Relaxed structures: La4Ag2O

Films of La4Ag2O were cut with (001) or (100) faces. Each has the bulk's composition, and bare surfaces. Indices refer to the conventional cell of the ordered crystal (I4/mmm). The in-plane lattice was held at the bulk's, and all atoms relaxed.

La4Ag2O (I4/mmm), relaxed in r2SCAN+D4:
{"group": "I4/mmm", "cell": {"a": 5.01, "c": 15.232}, "sites": [["Ag", "4e", 0, 0, 0.3718], ["La", "4c", 0, 0.5, 0], ["La", "4e", 0, 0, 0.1811], ["O", "2a", 0, 0, 0]]}

The (001) surface of La4Ag2O (I4/mmm), 15.1 Å film, relaxed in r2SCAN:
14
Lattice="5.0323 0 0 0 5.0323 0 0 0 25.9378" pbc="T T F"
La 2.516 2.516 6.667
Ag 0 0 7.105
O 2.516 2.516 9.09
La 2.516 0 9.163
La 0 2.516 9.163
Ag 0 0 11.125
La 2.516 2.516 11.887
La 0 0 14.051
Ag 2.516 2.516 14.813
O 0 0 16.848
La 2.516 0 16.774
La 0 2.516 16.774
Ag 2.516 2.516 18.833
La 0 0 19.27

The (001) surface of La4Ag2O (I4/mmm), 15.1 Å film, relaxed in PBEsol:
14
Lattice="4.9463 0 0 0 4.9463 0 0 0 25.9378" pbc="T T F"
La 2.473 2.473 6.759
Ag 0 0 7.138
La 2.473 0 9.194
La 0 2.473 9.194
O 2.473 2.473 9.166
Ag 0 0 11.167
La 2.473 2.473 11.84
La 0 0 14.098
Ag 2.473 2.473 14.771
La 2.473 0 16.744
La 0 2.473 16.744
O 0 0 16.772
Ag 2.473 2.473 18.8
La 0 0 19.179

The (001) surface of La4Ag2O (I4/mmm), 15.1 Å film, relaxed in r2SCAN+D4:
14
Lattice="5.0129 0 0 0 5.0129 0 0 0 25.9378" pbc="T T F"
La 2.506 2.506 6.662
Ag 0 0 7.107
O 2.506 2.506 9.093
La 2.506 0 9.168
La 0 2.506 9.168
Ag 0 0 11.132
La 2.506 2.506 11.891
La 0 0 14.047
Ag 2.506 2.506 14.806
O 0 0 16.845
La 2.506 0 16.77
La 0 2.506 16.77
Ag 2.506 2.506 18.831
La 0 0 19.276

The (100) surface of La4Ag2O (I4/mmm), 12.4 Å film, relaxed in r2SCAN:
35
Lattice="15.2396 0 0 0 5.0323 0 0 0 22.8926" pbc="T T F"
La 7.62 0 6.075
O 7.62 2.516 6.397
La 0 0 6.452
La 5.011 2.516 6.729
La 10.229 2.516 6.729
Ag 2.002 2.516 6.803
Ag 13.238 2.516 6.803
O 0 0 8.848
Ag 5.769 0 8.809
Ag 9.47 0 8.809
La 7.62 2.516 8.948
La 2.797 0 9.013
La 12.443 0 9.013
La 0 2.516 8.966
La 0 0 11.446
La 7.62 0 11.446
Ag 1.937 2.516 11.446
La 4.827 2.516 11.446
O 7.62 2.516 11.446
La 10.413 2.516 11.446
Ag 13.303 2.516 11.446
La 2.797 0 13.88
La 12.443 0 13.88
La 0 2.516 13.926
La 7.62 2.516 13.945
O 0 0 14.045
Ag 5.769 0 14.084
Ag 9.47 0 14.084
Ag 2.002 2.516 16.089
Ag 13.238 2.516 16.089
La 5.011 2.516 16.164
La 10.229 2.516 16.164
La 0 0 16.441
O 7.62 2.516 16.496
La 7.62 0 16.817

The (100) surface of La4Ag2O (I4/mmm), 12.4 Å film, relaxed in PBEsol:
35
Lattice="15.1083 0 0 0 4.9463 0 0 0 22.8926" pbc="T T F"
La 7.554 0 6.209
La 0 0 6.523
O 7.554 2.473 6.451
Ag 1.995 2.473 6.851
La 5.006 2.473 6.878
La 10.102 2.473 6.878
Ag 13.113 2.473 6.851
O 0 0 8.893
Ag 5.677 0 8.861
Ag 9.431 0 8.861
La 0 2.473 9.024
La 7.554 2.473 8.993
La 2.705 0 9.056
La 12.403 0 9.056
La 0 0 11.446
La 7.554 0 11.446
Ag 1.963 2.473 11.446
La 4.848 2.473 11.446
O 7.554 2.473 11.446
La 10.261 2.473 11.446
Ag 13.145 2.473 11.446
La 2.705 0 13.837
La 12.403 0 13.837
La 0 2.473 13.869
La 7.554 2.473 13.899
O 0 0 14
Ag 5.677 0 14.031
Ag 9.431 0 14.031
Ag 1.995 2.473 16.041
La 5.006 2.473 16.015
La 10.102 2.473 16.015
Ag 13.113 2.473 16.041
La 0 0 16.369
O 7.554 2.473 16.441
La 7.554 0 16.684

The (100) surface of La4Ag2O (I4/mmm), 12.4 Å film, relaxed in r2SCAN+D4:
35
Lattice="15.2137 0 0 0 5.0129 0 0 0 22.8926" pbc="T T F"
La 7.607 0 6.075
O 7.607 2.506 6.404
La 0 0 6.456
La 4.994 2.506 6.741
La 10.22 2.506 6.741
Ag 1.998 2.506 6.815
Ag 13.216 2.506 6.815
Ag 5.756 0 8.822
Ag 9.458 0 8.822
O 0 0 8.856
La 7.607 2.506 8.947
La 2.792 0 9.025
La 12.422 0 9.025
La 0 2.506 8.975
La 0 0 11.446
La 7.607 0 11.446
Ag 1.94 2.506 11.446
La 4.822 2.506 11.446
O 7.607 2.506 11.446
La 10.391 2.506 11.446
Ag 13.274 2.506 11.446
La 2.792 0 13.868
La 12.422 0 13.868
La 0 2.506 13.917
La 7.607 2.506 13.945
O 0 0 14.037
Ag 5.756 0 14.071
Ag 9.458 0 14.071
Ag 1.998 2.506 16.078
Ag 13.216 2.506 16.078
La 4.994 2.506 16.151
La 10.22 2.506 16.151
La 0 0 16.436
O 7.607 2.506 16.489
La 7.607 0 16.818
